Relaxed structures: MgZn3Se3Te

One point defect at a time was put into MgZn3Se3Te: Mg vacancy; Mg-on-Zn antisite (next to 2 Se and 2 Te). The perfect cell has 32 atoms. Its lattice was held, and the atoms relaxed.

MgZn3Se3Te (Amm2), relaxed in r2SCAN (VASP):
{"group": "Amm2", "cell": {"a": 4.134, "b": 8.279, "c": 11.703}, "sites": [["Mg", "2b", 0.5, 0, 0.9988], ["Se", "2a", 0, 0, 0.869], ["Se", "4e", 0.5, 0.2452, 0.628], ["Te", "2a", 0, 0, 0.3745], ["Zn", "2b", 0.5, 0, 0.5103], ["Zn", "4d", 0, 0.2399, 0.7456]]}

A neutral Mg vacancy in MgZn3Se3Te (Amm2), 32-atom cell, relaxed in r2SCAN (VASP):
{"group": "Imm2", "cell": {"a": 8.279, "b": 16.537, "c": 11.703}, "sites": [["Mg", "2b", 0, 0.5, 0.0014], ["Mg", "4d", 0, 0.2437, 0.0056], ["Se", "4c", 0.2453, 0, 0.3717], ["Se", "4c", 0.2478, 0, 0.8769], ["Se", "4d", 0, 0.116, 0.1253], ["Se", "4d", 0, 0.3737, 0.1292], ["Se", "8e", 0.2458, 0.2512, 0.3717], ["Te", "4d", 0, 0.1257, 0.6275], ["Te", "4d", 0, 0.3765, 0.6281], ["Zn", "2a", 0, 0, 0.4879], ["Zn", "2b", 0, 0.5, 0.4809], ["Zn", "4d", 0, 0.2517, 0.4871], ["Zn", "8e", 0.2265, 0.126, 0.2519], ["Zn", "8e", 0.2346, 0.3798, 0.2578]]}

A neutral Mg vacancy in MgZn3Se3Te (Amm2), 32-atom cell, relaxed in PBEsol (VASP):
{"group": "Imm2", "cell": {"a": 8.244, "b": 16.462, "c": 11.656}, "sites": [["Mg", "2b", 0, 0.5, 0.0013], ["Mg", "4d", 0, 0.2436, 0.0066], ["Se", "4c", 0.2433, 0, 0.8798], ["Se", "4c", 0.2445, 0, 0.3704], ["Se", "4d", 0, 0.1128, 0.1227], ["Se", "4d", 0, 0.3739, 0.1314], ["Se", "8e", 0.2453, 0.2507, 0.3709], ["Te", "4d", 0, 0.1256, 0.628], ["Te", "4d", 0, 0.3767, 0.6274], ["Zn", "2a", 0, 0, 0.4882], ["Zn", "2b", 0, 0.5, 0.4793], ["Zn", "4d", 0, 0.2515, 0.4875], ["Zn", "8e", 0.2259, 0.1259, 0.2506], ["Zn", "8e", 0.2354, 0.3802, 0.2591]]}

A neutral Mg-on-Zn antisite (next to 2 Se and 2 Te) in MgZn3Se3Te (Amm2), 32-atom cell, relaxed in r2SCAN (VASP):
{"group": "Imm2", "cell": {"a": 8.279, "b": 16.537, "c": 11.703}, "sites": [["Mg", "2a", 0, 0, 0.0022], ["Mg", "2b", 0, 0.5, 0.0014], ["Mg", "2b", 0, 0.5, 0.4839], ["Mg", "4d", 0, 0.2495, 0.0016], ["Se", "4c", 0.2449, 0, 0.8665], ["Se", "4c", 0.2452, 0, 0.3727], ["Se", "4d", 0, 0.125, 0.1322], ["Se", "4d", 0, 0.3748, 0.1307], ["Se", "8e", 0.2449, 0.2512, 0.373], ["Te", "4d", 0, 0.1256, 0.6225], ["Te", "4d", 0, 0.3728, 0.6313], ["Zn", "2a", 0, 0, 0.4894], ["Zn", "4d", 0, 0.2514, 0.4902], ["Zn", "8e", 0.2384, 0.1258, 0.2569], ["Zn", "8e", 0.2421, 0.374, 0.252]]}

A neutral Mg-on-Zn antisite (next to 2 Se and 2 Te) in MgZn3Se3Te (Amm2), 32-atom cell, relaxed in PBEsol (VASP):
{"group": "Imm2", "cell": {"a": 8.244, "b": 16.462, "c": 11.656}, "sites": [["Mg", "2a", 0, 0, 0.0014], ["Mg", "2a", 0, 0, 0.4833], ["Mg", "2b", 0, 0.5, 0.0028], ["Mg", "4d", 0, 0.2506, 0.0016], ["Se", "4c", 0.2438, 0.5, 0.8652], ["Se", "4c", 0.2445, 0.5, 0.3723], ["Se", "4d", 0, 0.1252, 0.1316], ["Se", "4d", 0, 0.375, 0.1335], ["Se", "8e", 0.2442, 0.2487, 0.3726], ["Te", "4d", 0, 0.1273, 0.6321], ["Te", "4d", 0, 0.3742, 0.622], ["Zn", "2b", 0, 0.5, 0.4895], ["Zn", "4d", 0, 0.2482, 0.4902], ["Zn", "8e", 0.2385, 0.3742, 0.2573], ["Zn", "8e", 0.2427, 0.1261, 0.2516]]}
